Relaxed structures: WPd9Zn2

The amount of Au in WPd9Zn2 was varied, by putting it in place of one Pd atom (site 3 of 4) in cells of 48, 24 and 12 atoms. In each cell the atoms and the lattice relaxed.

WPd9Zn2 (P4/mmm), relaxed in r2SCAN+SOC:
{"group": "P4/mmm", "cell": {"a": 3.876, "c": 11.716}, "sites": [["Pd", "1c", 0.5, 0.5, 0], ["Pd", "2e", 0, 0.5, 0.5], ["Pd", "2h", 0.5, 0.5, 0.3304], ["Pd", "4i", 0, 0.5, 0.1617], ["W", "1a", 0, 0, 0], ["Zn", "2g", 0, 0, 0.3401]]}

Au substituting for Pd (site 3 of 4) in WPd9Zn2 (P4/mmm), 2.78% Au, relaxed in r2SCAN:
{"group": "I4mm", "cell": {"a": 7.757, "c": 23.478}, "sites": [["Au", "2a", 0, 0, 0.0849], ["Pd", "2a", 0, 0, 0.2502], ["Pd", "2a", 0, 0, 0.4148], ["Pd", "2a", 0, 0, 0.585], ["Pd", "2a", 0, 0, 0.7502], ["Pd", "2a", 0, 0, 0.9151], ["Pd", "4b", 0, 0.5, 0.0851], ["Pd", "4b", 0, 0.5, 0.2502], ["Pd", "4b", 0, 0.5, 0.4149], ["Pd", "8d", 0, 0.2499, 0.6695], ["Pd", "8d", 0, 0.2499, 0.8307], ["Pd", "8d", 0, 0.25, 0.3307], ["Pd", "8d", 0, 0.2501, 0.4996], ["Pd", "8d", 0, 0.2509, 0.9998], ["Pd", "8d", 0, 0.251, 0.1697], ["W", "8c", 0.2498, 0.2498, 0.7503], ["Zn", "8c", 0.2456, 0.2456, 0.5795], ["Zn", "8c", 0.2497, 0.2497, 0.9199]]}

Au substituting for Pd (site 3 of 4) in WPd9Zn2 (P4/mmm), 2.78% Au, relaxed in PBEsol:
{"group": "I4mm", "cell": {"a": 7.716, "c": 23.249}, "sites": [["Au", "2a", 0, 0, 0.0844], ["Pd", "2a", 0, 0, 0.2502], ["Pd", "2a", 0, 0, 0.4153], ["Pd", "2a", 0, 0, 0.5845], ["Pd", "2a", 0, 0, 0.7502], ["Pd", "2a", 0, 0, 0.9155], ["Pd", "4b", 0, 0.5, 0.0846], ["Pd", "4b", 0, 0.5, 0.2503], ["Pd", "4b", 0, 0.5, 0.4154], ["Pd", "8d", 0, 0.2499, 0.6691], ["Pd", "8d", 0, 0.25, 0.3312], ["Pd", "8d", 0, 0.25, 0.8312], ["Pd", "8d", 0, 0.25, 0.4996], ["Pd", "8d", 0, 0.2509, 0.9997], ["Pd", "8d", 0, 0.251, 0.1693], ["W", "8c", 0.2498, 0.2498, 0.7502], ["Zn", "8c", 0.2461, 0.2461, 0.5799], ["Zn", "8c", 0.2498, 0.2498, 0.9196]]}

Au substituting for Pd (site 3 of 4) in WPd9Zn2 (P4/mmm), 2.78% Au, relaxed in r2SCAN+SOC:
{"group": "I4mm", "cell": {"a": 7.76, "c": 23.455}, "sites": [["Au", "2a", 0, 0, 0.5847], ["Pd", "2a", 0, 0, 0.0849], ["Pd", "2a", 0, 0, 0.2502], ["Pd", "2a", 0, 0, 0.4152], ["Pd", "2a", 0, 0, 0.7502], ["Pd", "2a", 0, 0, 0.915], ["Pd", "4b", 0, 0.5, 0.0849], ["Pd", "4b", 0, 0.5, 0.2502], ["Pd", "4b", 0, 0.5, 0.4151], ["Pd", "8d", 0, 0.2499, 0.1694], ["Pd", "8d", 0, 0.25, 0.3308], ["Pd", "8d", 0, 0.25, 0.8308], ["Pd", "8d", 0, 0.2501, 0.9996], ["Pd", "8d", 0, 0.2508, 0.4998], ["Pd", "8d", 0, 0.2509, 0.6696], ["W", "8c", 0.2498, 0.2498, 0.2503], ["Zn", "8c", 0.2458, 0.2458, 0.0796], ["Zn", "8c", 0.2497, 0.2497, 0.4199]]}

Au substituting for Pd (site 3 of 4) in WPd9Zn2 (P4/mmm), 2.78% Au, relaxed in HSE06:
{"group": "I4mm", "cell": {"a": 7.743, "c": 23.678}, "sites": [["Au", "2a", 0, 0, 0.5857], ["Pd", "2a", 0, 0, 0.0861], ["Pd", "2a", 0, 0, 0.2502], ["Pd", "2a", 0, 0, 0.4143], ["Pd", "2a", 0, 0, 0.75], ["Pd", "2a", 0, 0, 0.9137], ["Pd", "4b", 0, 0.5, 0.0861], ["Pd", "4b", 0, 0.5, 0.2502], ["Pd", "4b", 0, 0.5, 0.4139], ["Pd", "8d", 0, 0.2498, 0.1709], ["Pd", "8d", 0, 0.2499, 0.8293], ["Pd", "8d", 0, 0.25, 0.9996], ["Pd", "8d", 0, 0.25, 0.3295], ["Pd", "8d", 0, 0.2509, 0.5001], ["Pd", "8d", 0, 0.251, 0.6708], ["W", "8c", 0.2497, 0.2497, 0.2503], ["Zn", "8c", 0.2449, 0.2449, 0.0793], ["Zn", "8c", 0.2496, 0.2496, 0.4201]]}

Au substituting for Pd (site 3 of 4) in WPd9Zn2 (P4/mmm), 5.56% Au, relaxed in r2SCAN:
{"group": "I4mm", "cell": {"a": 5.505, "c": 23.383}, "sites": [["Au", "2a", 0, 0, 0.1654], ["Pd", "2a", 0, 0, 0.3349], ["Pd", "2a", 0, 0, 0.4995], ["Pd", "2a", 0, 0, 0.6651], ["Pd", "2a", 0, 0, 0.8349], ["Pd", "2a", 0, 0, 0.9996], ["Pd", "8c", 0.2491, 0.2491, 0.5801], ["Pd", "8c", 0.2494, 0.2494, 0.7506], ["Pd", "8c", 0.25, 0.25, 0.4191], ["W", "4b", 0, 0.5, 0.4995], ["Zn", "4b", 0, 0.5, 0.171], ["Zn", "4b", 0, 0.5, 0.3302]]}

Au substituting for Pd (site 3 of 4) in WPd9Zn2 (P4/mmm), 5.56% Au, relaxed in PBEsol:
{"group": "I4mm", "cell": {"a": 5.475, "c": 23.158}, "sites": [["Au", "2a", 0, 0, 0.1658], ["Pd", "2a", 0, 0, 0.3345], ["Pd", "2a", 0, 0, 0.4994], ["Pd", "2a", 0, 0, 0.6656], ["Pd", "2a", 0, 0, 0.8345], ["Pd", "2a", 0, 0, 0.9996], ["Pd", "8c", 0.2491, 0.2491, 0.5806], ["Pd", "8c", 0.2493, 0.2493, 0.7507], ["Pd", "8c", 0.25, 0.25, 0.9186], ["W", "4b", 0, 0.5, 0.4995], ["Zn", "4b", 0, 0.5, 0.1705], ["Zn", "4b", 0, 0.5, 0.3305]]}

Au substituting for Pd (site 3 of 4) in WPd9Zn2 (P4/mmm), 5.56% Au, relaxed in r2SCAN+SOC:
{"group": "I4mm", "cell": {"a": 5.506, "c": 23.362}, "sites": [["Au", "2a", 0, 0, 0.1655], ["Pd", "2a", 0, 0, 0.3347], ["Pd", "2a", 0, 0, 0.4996], ["Pd", "2a", 0, 0, 0.6653], ["Pd", "2a", 0, 0, 0.8347], ["Pd", "2a", 0, 0, 0.9996], ["Pd", "8c", 0.2493, 0.2493, 0.5803], ["Pd", "8c", 0.2494, 0.2494, 0.7505], ["Pd", "8c", 0.25, 0.25, 0.419], ["W", "4b", 0, 0.5, 0.4995], ["Zn", "4b", 0, 0.5, 0.1708], ["Zn", "4b", 0, 0.5, 0.3302]]}

Au substituting for Pd (site 3 of 4) in WPd9Zn2 (P4/mmm), 5.56% Au, relaxed in HSE06:
{"group": "I4mm", "cell": {"a": 5.496, "c": 23.548}, "sites": [["Au", "2a", 0, 0, 0.1646], ["Pd", "2a", 0, 0, 0.3357], ["Pd", "2a", 0, 0, 0.4997], ["Pd", "2a", 0, 0, 0.6641], ["Pd", "2a", 0, 0, 0.8357], ["Pd", "2a", 0, 0, 0.9997], ["Pd", "8c", 0.2493, 0.2493, 0.5791], ["Pd", "8c", 0.2496, 0.2496, 0.7503], ["Pd", "8c", 0.2499, 0.2499, 0.4204], ["W", "4b", 0, 0.5, 0.4995], ["Zn", "4b", 0, 0.5, 0.171], ["Zn", "4b", 0, 0.5, 0.33]]}

Au substituting for Pd (site 3 of 4) in WPd9Zn2 (P4/mmm), 11.1% Au, relaxed in r2SCAN:
12
Lattice="3.9132 0 0 0 3.9132 0 0 0 11.6405" pbc="T T T"
Pd 1.957 0 1.855
Pd 0 1.957 1.855
Au 1.957 1.957 3.854
Zn 0 0 4.001
Pd 1.957 0 5.846
Pd 0 1.957 5.846
Zn 0 0 7.697
Pd 1.957 1.957 7.789
Pd 1.957 0 9.753
Pd 0 1.957 9.753
W 0 0 11.614
Pd 1.957 1.957 11.619

Au substituting for Pd (site 3 of 4) in WPd9Zn2 (P4/mmm), 11.1% Au, relaxed in PBEsol:
12
Lattice="3.8874 0 0 0 3.8874 0 0 0 11.5569" pbc="T T T"
Pd 1.944 0 1.85
Pd 0 1.944 1.85
Au 1.944 1.944 3.833
Zn 0 0 3.959
Pd 1.944 0 5.806
Pd 0 1.944 5.806
Zn 0 0 7.649
Pd 1.944 1.944 7.729
Pd 1.944 0 9.675
Pd 0 1.944 9.675
W 0 0 11.533
Pd 1.944 1.944 11.534

Au substituting for Pd (site 3 of 4) in WPd9Zn2 (P4/mmm), 11.1% Au, relaxed in r2SCAN+SOC:
12
Lattice="3.9128 0 0 0 3.9128 0 0 0 11.6314" pbc="T T T"
Pd 1.956 0 1.86
Pd 0 1.956 1.86
Au 1.956 1.956 3.853
Zn 0 0 3.992
Pd 1.956 0 5.838
Pd 0 1.956 5.838
Zn 0 0 7.69
Pd 1.956 1.956 7.781
Pd 1.956 0 9.744
Pd 0 1.956 9.744
W 0 0 11.605
Pd 1.956 1.956 11.614

Au substituting for Pd (site 3 of 4) in WPd9Zn2 (P4/mmm), 11.1% Au, relaxed in HSE06:
12
Lattice="3.9159 0 0 0 3.9159 0 0 0 11.6576" pbc="T T T"
Pd 1.958 0 1.842
Pd 0 1.958 1.842
Au 1.958 1.958 3.848
Zn 0 0 4.011
Pd 1.958 0 5.844
Pd 0 1.958 5.844
Zn 0 0 7.701
Pd 1.958 1.958 7.811
Pd 1.958 0 9.794
Pd 0 1.958 9.794
W 0 0 11.628
Pd 1.958 1.958 11.644
